Relaxed structures: Pt5Sn

In Pt5Sn, every Pt atom was replaced by Ni, Cu, Pd or Au. Each began in the structure of Pt5Sn, and the atoms and the lattice relaxed within its symmetry.

Pt5Sn (C2/m), relaxed in AM05 (VASP):
{"group": "C2/m", "cell": {"a": 4.839, "b": 8.538, "c": 4.789, "beta": 108.74}, "sites": [["Pt", "2a", 0, 0, 0], ["Pt", "4g", 0, 0.3311, 0], ["Pt", "4h", 0, 0.1647, 0.5], ["Sn", "2d", 0, 0.5, 0.5]]}

Pt5Sn (C2/m), relaxed in MS1 (VASP):
{"group": "C2/m", "cell": {"a": 4.826, "b": 8.529, "c": 4.78, "beta": 108.96}, "sites": [["Pt", "2a", 0, 0, 0], ["Pt", "4g", 0, 0.3308, 0], ["Pt", "4h", 0, 0.1646, 0.5], ["Sn", "2d", 0, 0.5, 0.5]]}

Ni5Sn (C2/m), relaxed in HSE06 (our DFT code):
{"group": "C2/m", "cell": {"a": 4.403, "b": 7.777, "c": 4.37, "beta": 108.3}, "sites": [["Ni", "2a", 0, 0, 0], ["Ni", "4g", 0, 0.3258, 0], ["Ni", "4h", 0, 0.1665, 0.5], ["Sn", "2d", 0, 0.5, 0.5]]}

Cu5Sn (C2/m), relaxed in HSE06 (our DFT code):
{"group": "C2/m", "cell": {"a": 4.646, "b": 8.097, "c": 4.595, "beta": 108.98}, "sites": [["Cu", "2a", 0, 0, 0], ["Cu", "4g", 0, 0.3261, 0], ["Cu", "4h", 0, 0.1664, 0.5], ["Sn", "2d", 0, 0.5, 0.5]]}

Pd5Sn (C2/m), relaxed in AM05 (VASP):
{"group": "C2/m", "cell": {"a": 4.807, "b": 8.401, "c": 4.767, "beta": 108.68}, "sites": [["Pd", "2a", 0, 0, 0], ["Pd", "4g", 0, 0.3326, 0], ["Pd", "4h", 0, 0.166, 0.5], ["Sn", "2d", 0, 0.5, 0.5]]}

Pd5Sn (C2/m), relaxed in MS1 (VASP):
{"group": "C2/m", "cell": {"a": 4.813, "b": 8.432, "c": 4.779, "beta": 108.56}, "sites": [["Pd", "2a", 0, 0, 0], ["Pd", "4g", 0, 0.3329, 0], ["Pd", "4h", 0, 0.1658, 0.5], ["Sn", "2d", 0, 0.5, 0.5]]}

Pd5Sn (C2/m), relaxed in HSE06 (our DFT code):
{"group": "C2/m", "cell": {"a": 4.832, "b": 8.521, "c": 4.782, "beta": 108.29}, "sites": [["Pd", "2a", 0, 0, 0], ["Pd", "4g", 0, 0.3343, 0], ["Pd", "4h", 0, 0.166, 0.5], ["Sn", "2d", 0, 0.5, 0.5]]}

Au5Sn (C2/m), relaxed in HSE06 (our DFT code):
{"group": "C2/m", "cell": {"a": 5.127, "b": 8.906, "c": 5.097, "beta": 108.45}, "sites": [["Au", "2a", 0, 0, 0], ["Au", "4g", 0, 0.3318, 0], ["Au", "4h", 0, 0.1655, 0.5], ["Sn", "2d", 0, 0.5, 0.5]]}

Cu5Sn (C2/m), held on the lattice of Pt5Sn, relaxed in r2SCAN (our DFT code):
{"group": "C2/m", "cell": {"a": 4.871, "b": 8.629, "c": 4.814, "beta": 108.65}, "sites": [["Cu", "2a", 0, 0, 0], ["Cu", "4g", 0, 0.3122, 0], ["Cu", "4h", 0, 0.1667, 0.5], ["Sn", "2d", 0, 0.5, 0.5]]}

Cu5Sn (C2/m), held on the lattice of Pt5Sn, relaxed in PBEsol (our DFT code):
{"group": "C2/m", "cell": {"a": 4.851, "b": 8.565, "c": 4.798, "beta": 108.78}, "sites": [["Cu", "2a", 0, 0, 0], ["Cu", "4g", 0, 0.3124, 0], ["Cu", "4h", 0, 0.1657, 0.5], ["Sn", "2d", 0, 0.5, 0.5]]}

Cu5Sn (C2/m), held on the lattice of Pt5Sn, relaxed in HSE06 (our DFT code):
{"group": "C2/m", "cell": {"a": 4.849, "b": 8.634, "c": 4.793, "beta": 108.66}, "sites": [["Cu", "2a", 0, 0, 0], ["Cu", "4g", 0, 0.3252, 0], ["Cu", "4h", 0, 0.168, 0.5], ["Sn", "2d", 0, 0.5, 0.5]]}
